Relaxed structures: Sr2NbWO6

In Sr2NbWO6 at 8 GPa, every Sr atom was replaced by Ca or Pb. Each began in the structure of Sr2NbWO6, and the atoms and the lattice relaxed at 8 GPa within its symmetry.

Sr2NbWO6 (P4/m), at 8 GPa, relaxed in LDA (VASP):
{"group": "P4/m", "cell": {"a": 5.517, "c": 3.939}, "sites": [["Nb", "1b", 0, 0, 0.5], ["O", "1a", 0, 0, 0], ["O", "1c", 0.5, 0.5, 0], ["O", "4k", 0.2197, 0.7181, 0.5], ["Sr", "2e", 0, 0.5, 0], ["W", "1d", 0.5, 0.5, 0.5]]}

Sr2NbWO6 (P4/m), at 8 GPa, relaxed in PBE (SIESTA):
{"group": "P4/m", "cell": {"a": 5.622, "c": 3.989}, "sites": [["Nb", "1b", 0, 0, 0.5], ["O", "1a", 0, 0, 0], ["O", "1c", 0.5, 0.5, 0], ["O", "4k", 0.2302, 0.7276, 0.5], ["Sr", "2e", 0, 0.5, 0], ["W", "1d", 0.5, 0.5, 0.5]]}

Ca2NbWO6 (P4/m), at 8 GPa, relaxed in r2SCAN (VASP):
{"group": "P4/m", "cell": {"a": 5.427, "c": 3.977}, "sites": [["Ca", "2e", 0, 0.5, 0], ["Nb", "1b", 0, 0, 0.5], ["O", "1a", 0, 0, 0], ["O", "1c", 0.5, 0.5, 0], ["O", "4k", 0.1857, 0.6838, 0.5], ["W", "1d", 0.5, 0.5, 0.5]]}

Ca2NbWO6 (P4/m), at 8 GPa, relaxed in LDA (VASP):
{"group": "P4/m", "cell": {"a": 5.35, "c": 3.941}, "sites": [["Ca", "2e", 0, 0.5, 0], ["Nb", "1b", 0, 0, 0.5], ["O", "1a", 0, 0, 0], ["O", "1c", 0.5, 0.5, 0], ["O", "4k", 0.1815, 0.6796, 0.5], ["W", "1d", 0.5, 0.5, 0.5]]}

Ca2NbWO6 (P4/m), at 8 GPa, relaxed in PBE (SIESTA):
{"group": "P4/m", "cell": {"a": 5.458, "c": 3.995}, "sites": [["Ca", "2e", 0, 0.5, 0], ["Nb", "1b", 0, 0, 0.5], ["O", "1a", 0, 0, 0], ["O", "1c", 0.5, 0.5, 0], ["O", "4k", 0.1863, 0.6833, 0.5], ["W", "1d", 0.5, 0.5, 0.5]]}

Pb2NbWO6 (P4/mmm), at 8 GPa, relaxed in r2SCAN (VASP):
{"group": "P4/mmm", "cell": {"a": 5.633, "c": 3.989}, "sites": [["Nb", "1b", 0, 0, 0.5], ["O", "1a", 0, 0, 0], ["O", "1c", 0.5, 0.5, 0], ["O", "4k", 0.2515, 0.2515, 0.5], ["Pb", "2f", 0, 0.5, 0], ["W", "1d", 0.5, 0.5, 0.5]]}

Pb2NbWO6 (P4/mmm), at 8 GPa, relaxed in LDA (VASP):
{"group": "P4/mmm", "cell": {"a": 5.574, "c": 3.945}, "sites": [["Nb", "1b", 0, 0, 0.5], ["O", "1a", 0, 0, 0], ["O", "1c", 0.5, 0.5, 0], ["O", "4k", 0.2515, 0.2515, 0.5], ["Pb", "2f", 0, 0.5, 0], ["W", "1d", 0.5, 0.5, 0.5]]}

Pb2NbWO6 (P4/mmm), at 8 GPa, relaxed in PBE (SIESTA):
{"group": "P4/mmm", "cell": {"a": 5.668, "c": 4.01}, "sites": [["Nb", "1b", 0, 0, 0.5], ["O", "1a", 0, 0, 0], ["O", "1c", 0.5, 0.5, 0], ["O", "4k", 0.2521, 0.2521, 0.5], ["Pb", "2f", 0, 0.5, 0], ["W", "1d", 0.5, 0.5, 0.5]]}
